Relaxed structures: MgGeO3

A uniaxial stress strained MgGeO3 along [010]. Positive strain is tensile. The atoms and the rest of the lattice relaxed, so that the only stress is the imposed one.

MgGeO3 (Cmcm), +0.75% uniaxial strain along [010], relaxed in r2SCAN:
{"group": "Cmcm", "cell": {"a": 2.808, "b": 9.412, "c": 6.919}, "sites": [["Ge", "4a", 0, 0, 0], ["Mg", "4c", 0, 0.2604, 0.75], ["O", "4c", 0, 0.0832, 0.25], ["O", "8f", 0, 0.3696, 0.0599]]}

MgGeO3 (Cmcm), +0.75% uniaxial strain along [010], relaxed in PBEsol:
{"group": "Cmcm", "cell": {"a": 2.819, "b": 9.44, "c": 6.932}, "sites": [["Ge", "4a", 0, 0, 0], ["Mg", "4c", 0, 0.2606, 0.75], ["O", "4c", 0, 0.0835, 0.25], ["O", "8f", 0, 0.3687, 0.0594]]}

MgGeO3 (Cmcm), +1.5% uniaxial strain along [010], relaxed in r2SCAN:
{"group": "Cmcm", "cell": {"a": 2.807, "b": 9.482, "c": 6.907}, "sites": [["Ge", "4a", 0, 0, 0], ["Mg", "4c", 0, 0.2608, 0.75], ["O", "4c", 0, 0.0832, 0.25], ["O", "8f", 0, 0.3701, 0.0598]]}

MgGeO3 (Cmcm), +1.5% uniaxial strain along [010], relaxed in PBEsol:
{"group": "Cmcm", "cell": {"a": 2.818, "b": 9.51, "c": 6.921}, "sites": [["Ge", "4a", 0, 0, 0], ["Mg", "4c", 0, 0.261, 0.75], ["O", "4c", 0, 0.0835, 0.25], ["O", "8f", 0, 0.3692, 0.0593]]}

MgGeO3 (Cmcm), +2.25% uniaxial strain along [010], relaxed in r2SCAN:
{"group": "Cmcm", "cell": {"a": 2.806, "b": 9.552, "c": 6.896}, "sites": [["Ge", "4a", 0, 0, 0], ["Mg", "4c", 0, 0.2612, 0.75], ["O", "4c", 0, 0.0832, 0.25], ["O", "8f", 0, 0.3705, 0.0597]]}

MgGeO3 (Cmcm), +2.25% uniaxial strain along [010], relaxed in PBEsol:
{"group": "Cmcm", "cell": {"a": 2.817, "b": 9.58, "c": 6.909}, "sites": [["Ge", "4a", 0, 0, 0], ["Mg", "4c", 0, 0.2614, 0.75], ["O", "4c", 0, 0.0835, 0.25], ["O", "8f", 0, 0.3697, 0.0593]]}

MgGeO3 (Cmcm), +2.25% uniaxial strain along [010], relaxed in r2SCAN+D3(BJ)-ATM:
{"group": "Cmcm", "cell": {"a": 2.8, "b": 9.524, "c": 6.88}, "sites": [["Ge", "4a", 0, 0, 0], ["Mg", "4c", 0, 0.2607, 0.75], ["O", "4c", 0, 0.0833, 0.25], ["O", "8f", 0, 0.3702, 0.0599]]}

MgGeO3 (Cmcm), +2.25% uniaxial strain along [010], other dimensions held, relaxed in r2SCAN:
{"group": "Cmcm", "cell": {"a": 2.809, "b": 9.552, "c": 6.931}, "sites": [["Ge", "4a", 0, 0, 0], ["Mg", "4c", 0, 0.2614, 0.75], ["O", "4c", 0, 0.0832, 0.25], ["O", "8f", 0, 0.3707, 0.0597]]}

MgGeO3 (Cmcm), +2.25% uniaxial strain along [010], other dimensions held, relaxed in PBEsol:
{"group": "Cmcm", "cell": {"a": 2.82, "b": 9.58, "c": 6.945}, "sites": [["Ge", "4a", 0, 0, 0], ["Mg", "4c", 0, 0.2617, 0.75], ["O", "4c", 0, 0.0834, 0.25], ["O", "8f", 0, 0.3699, 0.0592]]}
